Relaxed structures: NbRu2Cu

In NbRu2Cu, every Ru atom was replaced by Mo, Ag or Pt. Each began in the structure of NbRu2Cu, and the atoms and the lattice relaxed within its symmetry.

NbRu2Cu (P4/mmm), relaxed in SOGGA (VASP):
{"group": "P4/mmm", "cell": {"a": 3.883, "c": 3.623}, "sites": [["Cu", "1c", 0.5, 0.5, 0], ["Nb", "1a", 0, 0, 0], ["Ru", "2e", 0, 0.5, 0.5]]}

NbRu2Cu (P4/mmm), relaxed in HISS (our DFT code):
{"group": "P4/mmm", "cell": {"a": 3.968, "c": 3.487}, "sites": [["Cu", "1c", 0.5, 0.5, 0], ["Nb", "1a", 0, 0, 0], ["Ru", "2e", 0, 0.5, 0.5]]}

NbMo2Cu (P4/mmm), relaxed in PBEsol (our DFT code):
{"group": "P4/mmm", "cell": {"a": 3.794, "c": 4.134}, "sites": [["Cu", "1c", 0.5, 0.5, 0], ["Mo", "2e", 0, 0.5, 0.5], ["Nb", "1a", 0, 0, 0]]}

NbMo2Cu (P4/mmm), relaxed in SOGGA (VASP):
{"group": "P4/mmm", "cell": {"a": 3.784, "c": 4.128}, "sites": [["Cu", "1c", 0.5, 0.5, 0], ["Mo", "2e", 0, 0.5, 0.5], ["Nb", "1a", 0, 0, 0]]}

NbMo2Cu (P4/mmm), relaxed in HISS (our DFT code):
{"group": "P4/mmm", "cell": {"a": 3.756, "c": 4.265}, "sites": [["Cu", "1c", 0.5, 0.5, 0], ["Mo", "2e", 0, 0.5, 0.5], ["Nb", "1a", 0, 0, 0]]}

NbMo2Cu (P4/mmm), relaxed in HSE06 (our DFT code):
{"group": "P4/mmm", "cell": {"a": 3.774, "c": 4.238}, "sites": [["Cu", "1c", 0.5, 0.5, 0], ["Mo", "2e", 0, 0.5, 0.5], ["Nb", "1a", 0, 0, 0]]}

NbAg2Cu (P4/mmm), spin-polarized, unstable to distortion according to a learned potential, relaxed in PBEsol (our DFT code):
{"group": "P4/mmm", "cell": {"a": 3.77, "c": 4.515}, "sites": [["Ag", "2e", 0, 0.5, 0.5], ["Cu", "1c", 0.5, 0.5, 0], ["Nb", "1a", 0, 0, 0]]}

NbAg2Cu (P4/mmm), spin-polarized, unstable to distortion according to a learned potential, relaxed in SOGGA (VASP) (doubtful):
{"group": "P4/mmm", "cell": {"a": 3.748, "c": 4.496}, "sites": [["Ag", "2e", 0, 0.5, 0.5], ["Cu", "1c", 0.5, 0.5, 0], ["Nb", "1a", 0, 0, 0]]}

NbAg2Cu (P4/mmm), spin-polarized, unstable to distortion according to a learned potential, relaxed in HISS (our DFT code):
{"group": "P4/mmm", "cell": {"a": 4.009, "c": 4.304}, "sites": [["Ag", "2e", 0, 0.5, 0.5], ["Cu", "1c", 0.5, 0.5, 0], ["Nb", "1a", 0, 0, 0]]}

NbAg2Cu (P4/mmm), spin-polarized, unstable to distortion according to a learned potential, relaxed in HSE06 (our DFT code):
{"group": "P4/mmm", "cell": {"a": 3.972, "c": 4.339}, "sites": [["Ag", "2e", 0, 0.5, 0.5], ["Cu", "1c", 0.5, 0.5, 0], ["Nb", "1a", 0, 0, 0]]}

NbPt2Cu (P4/mmm), relaxed in PBEsol (our DFT code):
{"group": "P4/mmm", "cell": {"a": 3.913, "c": 3.849}, "sites": [["Cu", "1c", 0.5, 0.5, 0], ["Nb", "1a", 0, 0, 0], ["Pt", "2e", 0, 0.5, 0.5]]}

NbPt2Cu (P4/mmm), relaxed in SOGGA (VASP):
{"group": "P4/mmm", "cell": {"a": 3.896, "c": 3.839}, "sites": [["Cu", "1c", 0.5, 0.5, 0], ["Nb", "1a", 0, 0, 0], ["Pt", "2e", 0, 0.5, 0.5]]}

NbPt2Cu (P4/mmm), relaxed in HISS (our DFT code):
{"group": "P4/mmm", "cell": {"a": 3.932, "c": 3.832}, "sites": [["Cu", "1c", 0.5, 0.5, 0], ["Nb", "1a", 0, 0, 0], ["Pt", "2e", 0, 0.5, 0.5]]}

NbPt2Cu (P4/mmm), relaxed in HSE06 (our DFT code):
{"group": "P4/mmm", "cell": {"a": 3.941, "c": 3.842}, "sites": [["Cu", "1c", 0.5, 0.5, 0], ["Nb", "1a", 0, 0, 0], ["Pt", "2e", 0, 0.5, 0.5]]}

NbAg2Cu (P4/mmm), held on the lattice of NbRu2Cu, spin-polarized, relaxed in r2SCAN (our DFT code):
{"group": "P4/mmm", "cell": {"a": 3.931, "c": 3.623}, "sites": [["Ag", "2e", 0, 0.5, 0.5], ["Cu", "1c", 0.5, 0.5, 0], ["Nb", "1a", 0, 0, 0]]}

NbAg2Cu (P4/mmm), held on the lattice of NbRu2Cu, spin-polarized, relaxed in PBEsol (our DFT code):
{"group": "P4/mmm", "cell": {"a": 3.895, "c": 3.632}, "sites": [["Ag", "2e", 0, 0.5, 0.5], ["Cu", "1c", 0.5, 0.5, 0], ["Nb", "1a", 0, 0, 0]]}

NbAg2Cu (P4/mmm), held on the lattice of NbRu2Cu, spin-polarized, relaxed in SOGGA (VASP) (doubtful):
{"group": "P4/mmm", "cell": {"a": 3.883, "c": 3.623}, "sites": [["Ag", "2e", 0, 0.5, 0.5], ["Cu", "1c", 0.5, 0.5, 0], ["Nb", "1a", 0, 0, 0]]}

NbAg2Cu (P4/mmm), held on the lattice of NbRu2Cu, spin-polarized, relaxed in HISS (our DFT code) (doubtful):
{"group": "P4/mmm", "cell": {"a": 3.967, "c": 3.487}, "sites": [["Ag", "2e", 0, 0.5, 0.5], ["Cu", "1c", 0.5, 0.5, 0], ["Nb", "1a", 0, 0, 0]]}

NbAg2Cu (P4/mmm), held on the lattice of NbRu2Cu, spin-polarized, relaxed in HSE06 (our DFT code):
{"group": "P4/mmm", "cell": {"a": 3.954, "c": 3.542}, "sites": [["Ag", "2e", 0, 0.5, 0.5], ["Cu", "1c", 0.5, 0.5, 0], ["Nb", "1a", 0, 0, 0]]}
